Relaxed structures from a DFT study of Be on Ga's site in GaAs (F-43m)

They can include metastable forms and reference structures, such as a clean host or a free molecule. Learned potentials proposed many of the starting structures, and made any amorphous part.

A periodic cell (As27BeGa26, charge -1), relaxed in r2SCAN:
54
Lattice="-8.502 0 8.502 0 8.502 8.502 -8.502 8.502 0" pbc="T T T"
Ga -5.672 2.845 2.83
As -7.089 7.092 4.24
As -9.923 9.923 4.245
As -4.251 4.263 4.251
Ga -2.831 2.845 5.669
Ga -5.672 5.684 5.668
Ga -8.504 8.505 5.661
As -7.082 4.251 7.083
As -9.919 7.086 7.084
As -4.243 7.09 7.089
As -12.755 9.924 7.08
As -7.085 9.92 7.085
As -9.916 12.766 7.089
Ga -8.502 5.665 8.501
Ga -11.341 8.506 8.5
Ga -5.663 8.505 8.504
Ga -14.206 11.302 8.519
Ga -8.502 11.344 8.502
Ga -11.312 14.2 8.531
Be -8.495 16.958 8.508
As -15.69 9.832 9.814
As -9.847 15.673 9.843
As -9.92 4.252 9.921
As -12.76 7.091 9.915
As -7.084 7.085 9.921
As -9.917 9.921 9.92
As -4.247 9.922 9.925
As -12.758 12.745 9.912
As -7.088 12.767 9.917
Ga -11.334 5.684 11.334
Ga -14.206 8.54 11.298
Ga -8.5 8.506 11.343
Ga -16.985 11.304 11.299
Ga -11.342 11.34 11.343
Ga -14.166 14.162 11.338
Ga -8.536 14.2 11.31
Ga -11.311 16.983 11.309
As -15.592 12.747 12.748
As -9.914 7.09 12.763
As -12.75 9.908 12.756
As -7.08 9.924 12.759
As -9.909 12.744 12.761
As -12.753 15.587 12.755
Ga -11.297 8.537 14.211
Ga -14.162 11.34 14.164
Ga -8.522 11.299 14.21
Ga -16.974 14.199 14.195
Ga -11.338 14.161 14.167
Ga -14.196 16.985 14.197
As -12.744 12.745 15.596
As -9.811 9.824 15.699
As -15.659 15.671 15.661
Ga -11.298 11.3 16.987
Ga -14.194 14.199 16.973

A periodic cell (As64BeGa63, charge -1), relaxed in r2SCAN:
128
Lattice="-11.336 0 11.336 0 11.336 11.336 -11.336 11.336 0" pbc="T T T"
Be -11.337 11.334 0.002
As -7.087 7.087 4.249
As -9.923 9.919 4.237
As -12.752 12.749 4.234
As -4.251 4.25 4.251
Ga -5.668 5.671 5.668
Ga -8.509 8.509 5.66
Ga -11.338 11.335 5.655
Ga -14.163 14.163 5.659
As -7.085 4.25 7.085
As -9.917 7.085 7.084
As -4.249 7.086 7.087
As -12.754 9.918 7.081
As -7.086 9.917 7.085
As -15.587 12.755 7.084
As -9.92 12.752 7.081
As -12.756 15.587 7.085
Ga -8.508 5.661 8.507
Ga -11.339 8.5 8.5
Ga -5.66 8.509 8.508
Ga -14.172 11.333 8.5
Ga -8.501 11.339 8.501
Ga -17.012 14.163 8.509
Ga -11.334 14.172 8.5
Ga -14.162 17.013 8.509
As -9.919 4.238 9.92
As -12.752 7.08 9.92
As -7.084 7.085 9.917
As -15.59 9.918 9.918
As -9.918 9.918 9.918
As -4.238 9.918 9.923
As -18.436 12.749 9.92
As -12.754 12.753 9.918
As -7.081 12.751 9.921
As -15.587 15.587 9.916
As -9.919 15.59 9.919
As -12.75 18.436 9.922
Ga -11.336 5.654 11.337
Ga -14.171 8.5 11.334
Ga -8.5 8.5 11.339
Ga -17.016 11.335 11.334
Ga -11.336 11.336 11.336
Ga -5.656 11.335 11.338
Ga -14.172 14.171 11.338
Ga -8.5 14.171 11.334
Ga -17.006 17.001 11.34
Ga -11.336 17.016 11.336
Ga -19.878 14.129 11.364
Ga -14.132 19.874 11.367
As -18.434 9.919 12.749
As -21.341 12.659 12.665
As -18.431 15.574 12.747
As -15.579 18.427 12.747
As -9.921 18.435 12.75
As -12.659 21.341 12.661
As -12.752 4.237 12.752
As -15.587 7.085 12.755
As -9.919 7.081 12.753
As -12.753 9.918 12.754
As -7.081 9.918 12.754
As -4.236 12.749 12.753
As -15.591 12.751 12.751
As -9.918 12.753 12.754
As -12.752 15.59 12.752
As -7.085 15.587 12.756
Ga -19.874 11.361 14.134
Ga -22.643 14.129 14.129
Ga -11.366 19.873 14.133
Ga -14.13 22.639 14.129
Ga -14.164 5.661 14.164
Ga -17.012 8.51 14.163
Ga -11.333 8.5 14.172
Ga -14.171 11.339 14.172
Ga -8.5 11.334 14.173
Ga -17.01 14.17 14.172
Ga -11.338 14.171 14.172
Ga -5.66 14.163 14.163
Ga -19.837 16.995 14.171
Ga -14.172 17.009 14.173
Ga -8.51 17.013 14.163
Ga -16.997 19.834 14.172
As -12.755 7.085 15.588
As -15.586 9.917 15.587
As -9.918 9.918 15.591
As -18.429 12.746 15.578
As -12.751 12.751 15.592
As -7.084 12.755 15.588
As -21.261 15.574 15.576
As -15.587 15.585 15.587
As -9.916 15.587 15.587
As -18.422 18.419 15.586
As -12.747 18.427 15.58
As -15.577 21.26 15.577
Ga -14.163 8.51 17.013
Ga -17.003 11.338 17.005
Ga -11.334 11.334 17.017
Ga -19.836 14.17 16.997
Ga -14.171 14.17 17.011
Ga -8.509 14.163 17.013
Ga -22.668 17.001 17.002
Ga -17.004 17.002 17.004
Ga -11.339 17.001 17.007
Ga -19.836 19.834 17.012
Ga -14.172 19.834 16.997
Ga -17.004 22.666 17.004
As -12.749 9.919 18.435
As -15.577 12.746 18.431
As -9.919 12.749 18.437
As -18.421 15.585 18.422
As -12.747 15.574 18.432
As -21.262 18.427 18.43
As -15.586 18.419 18.422
As -18.431 21.26 18.431
Ga -16.997 14.17 19.837
Ga -19.836 17.009 19.836
Ga -14.171 16.995 19.838
Ga -17.011 19.834 19.836
Ga -14.133 11.36 19.876
Ga -11.362 14.13 19.878
Ga -22.641 19.875 19.877
Ga -19.878 22.639 19.879
As -12.665 12.66 21.341
As -15.575 15.574 21.261
As -18.428 18.427 21.262
As -21.349 21.344 21.35
Ga -14.129 14.128 22.645
Ga -19.875 19.875 22.641
Ga -17.001 17.001 22.669

A periodic cell (As27BeGa26, charge -1), relaxed in HSE06:
54
Lattice="-8.502 0 8.502 0 8.502 8.502 -8.502 8.502 0" pbc="T T T"
As -4.251 4.263 4.25
As -7.085 7.091 4.234
As -9.92 9.927 4.242
Ga -2.832 2.841 5.67
Ga -5.673 5.684 5.669
Ga -8.502 8.504 5.658
As -7.081 4.246 7.081
As -9.92 7.083 7.082
As -4.236 7.09 7.084
As -12.761 9.925 7.084
As -7.082 9.924 7.082
As -9.917 12.77 7.085
Ga -8.502 5.659 8.502
Ga -11.344 8.503 8.502
Ga -5.66 8.504 8.502
Ga -14.21 11.301 8.527
Ga -8.502 11.346 8.502
Ga -11.309 14.202 8.534
Be -8.496 16.955 8.509
As -15.693 9.828 9.809
As -9.848 15.676 9.843
As -9.923 4.245 9.924
As -12.768 7.091 9.919
As -7.082 7.083 9.922
As -9.921 9.923 9.923
As -4.243 9.927 9.921
As -12.756 12.747 9.908
As -7.085 12.771 9.918
Ga -11.332 5.685 11.332
Ga -14.211 8.547 11.294
Ga -8.502 8.503 11.346
Ga -16.977 11.3 11.294
Ga -11.345 11.342 11.348
Ga -5.673 11.342 11.333
Ga -14.165 14.158 11.343
Ga -8.538 14.202 11.306
Ga -11.309 16.985 11.308
As -15.599 12.746 12.75
As -9.919 7.091 12.771
As -12.751 9.902 12.755
As -7.083 9.925 12.765
As -9.905 12.747 12.76
As -12.75 15.591 12.753
Ga -11.293 8.545 14.215
Ga -14.158 11.342 14.16
Ga -8.53 11.298 14.214
Ga -16.969 14.203 14.199
Ga -11.342 14.157 14.165
Ga -14.196 16.982 14.197
As -12.746 12.745 15.603
As -9.804 9.819 15.702
As -15.661 15.678 15.662
Ga -11.292 11.296 16.978
Ga -14.197 14.203 16.968

A periodic cell (As27BeGa26, net moment 1 μB), relaxed in HSE06:
54
Lattice="-8.502 0 8.502 0 8.502 8.502 -8.502 8.502 0" pbc="T T T"
Ga -5.675 2.856 2.828
As -4.254 4.261 4.248
As -7.093 7.09 4.237
As -9.925 9.922 4.241
Ga -2.834 2.855 5.666
Ga -5.675 5.696 5.664
Ga -8.507 8.517 5.658
As -7.085 4.25 7.079
As -9.924 7.084 7.08
As -4.247 7.088 7.085
As -12.76 9.923 7.078
As -7.086 9.921 7.081
As -9.92 12.765 7.084
Ga -5.71 2.811 8.519
Ga -8.505 5.676 8.498
Ga -11.343 8.517 8.497
Ga -5.666 8.515 8.501
Ga -8.505 11.353 8.498
Ga -11.312 14.212 8.528
Be -8.494 16.977 8.507
As -15.695 9.824 9.808
As -9.844 15.675 9.835
As -9.923 4.251 9.919
As -12.765 7.091 9.911
As -7.086 7.083 9.919
As -9.922 9.922 9.918
As -4.249 9.922 9.921
As -12.76 12.746 9.907
As -7.091 12.766 9.914
Ga -8.483 2.812 11.293
Ga -11.339 5.695 11.33
Ga -5.666 5.671 11.336
Ga -14.21 8.55 11.295
Ga -8.503 8.516 11.34
Ga -2.81 8.493 11.304
Ga -11.347 11.35 11.341
Ga -8.54 14.21 11.306
As -15.598 12.747 12.745
As -9.918 7.087 12.759
As -12.753 9.905 12.753
As -7.083 9.923 12.756
As -9.913 12.743 12.758
As -12.756 15.59 12.751
Ga -11.299 8.546 14.208
Ga -8.528 11.31 14.209
Ga -14.165 11.351 14.159
Ga -16.976 14.212 14.195
Ga -11.343 14.172 14.163
Ga -14.2 16.996 14.195
As -12.747 12.743 15.593
As -9.812 9.816 15.697
As -15.667 15.675 15.664
Ga -11.298 11.311 16.981
Ga -14.198 14.209 16.969

A periodic cell (As27BeGa26, charge -1), relaxed in DD-RSH-CAM:
54
Lattice="-8.502 0 8.502 0 8.502 8.502 -8.502 8.502 0" pbc="T T T"
Ga -5.674 2.841 2.831
As -4.251 4.263 4.25
As -7.085 7.091 4.232
As -9.92 9.928 4.241
Ga -2.831 2.841 5.67
Ga -5.673 5.684 5.669
Ga -8.502 8.504 5.657
As -7.081 4.245 7.081
As -9.92 7.083 7.082
As -4.235 7.09 7.084
As -12.761 9.926 7.084
As -7.081 9.925 7.082
As -9.917 12.771 7.085
Ga -8.502 5.658 8.502
Ga -11.345 8.503 8.502
Ga -5.659 8.504 8.502
Ga -14.212 11.299 8.528
Ga -8.502 11.346 8.502
Ga -11.307 14.203 8.535
Be -8.496 16.953 8.51
As -15.699 9.823 9.803
As -9.845 15.68 9.839
As -9.923 4.245 9.924
As -12.77 7.091 9.92
As -7.082 7.083 9.922
As -9.921 9.924 9.924
As -4.243 9.928 9.921
As -12.757 12.747 9.907
As -7.085 12.773 9.918
Ga -11.333 5.686 11.332
Ga -14.213 8.549 11.292
Ga -8.502 8.503 11.347
Ga -16.975 11.298 11.292
Ga -11.346 11.343 11.349
Ga -14.165 14.157 11.343
Ga -8.54 14.204 11.305
Ga -11.308 16.984 11.307
As -15.601 12.746 12.75
As -9.919 7.091 12.772
As -12.751 9.899 12.755
As -7.083 9.926 12.765
As -9.903 12.746 12.76
As -12.751 15.593 12.753
Ga -11.29 8.547 14.217
Ga -14.157 11.342 14.159
Ga -8.531 11.295 14.216
Ga -16.967 14.205 14.2
Ga -11.342 14.156 14.165
Ga -14.197 16.981 14.198
As -12.746 12.744 15.605
As -9.798 9.814 15.708
As -15.664 15.682 15.666
Ga -11.29 11.294 16.976
Ga -14.199 14.205 16.966

A periodic cell (As27BeGa26, net moment 1 μB), relaxed in DD-RSH-CAM:
54
Lattice="-8.502 0 8.502 0 8.502 8.502 -8.502 8.502 0" pbc="T T T"
Ga -5.676 2.856 2.828
As -4.254 4.267 4.247
As -7.091 7.091 4.229
As -9.924 9.927 4.24
Ga -2.834 2.859 5.666
Ga -5.676 5.699 5.665
Ga -8.505 8.514 5.655
As -7.085 4.247 7.077
As -9.923 7.084 7.079
As -4.239 7.09 7.084
As -12.76 9.927 7.078
As -7.086 9.922 7.08
As -9.917 12.771 7.084
Ga -5.713 2.808 8.52
Ga -8.506 5.671 8.498
Ga -11.346 8.514 8.498
Ga -5.663 8.515 8.499
Ga -8.504 11.354 8.5
Ga -11.313 14.21 8.532
Be -8.489 16.961 8.512
As -15.71 9.819 9.793
As -9.847 15.681 9.835
As -9.928 4.248 9.919
As -12.772 7.092 9.913
As -7.087 7.085 9.917
As -9.923 9.922 9.919
As -4.247 9.925 9.92
As -12.763 12.743 9.907
As -7.089 12.773 9.914
Ga -8.482 2.809 11.289
Ga -11.337 5.701 11.33
Ga -5.668 5.669 11.336
Ga -8.505 8.514 11.342
Ga -2.811 8.494 11.307
Ga -14.217 8.559 11.287
Ga -11.349 11.348 11.344
Ga -8.545 14.211 11.305
As -15.599 12.743 12.744
As -9.92 7.091 12.769
As -12.755 9.897 12.752
As -7.085 9.925 12.76
As -9.909 12.741 12.759
As -12.755 15.588 12.75
Ga -11.293 8.556 14.215
Ga -14.162 11.349 14.158
Ga -8.532 11.305 14.213
Ga -16.97 14.212 14.194
Ga -11.343 14.168 14.163
Ga -14.197 16.996 14.193
As -12.747 12.741 15.598
As -9.797 9.808 15.712
As -15.667 15.683 15.663
Ga -11.293 11.304 16.976
Ga -14.199 14.212 16.963
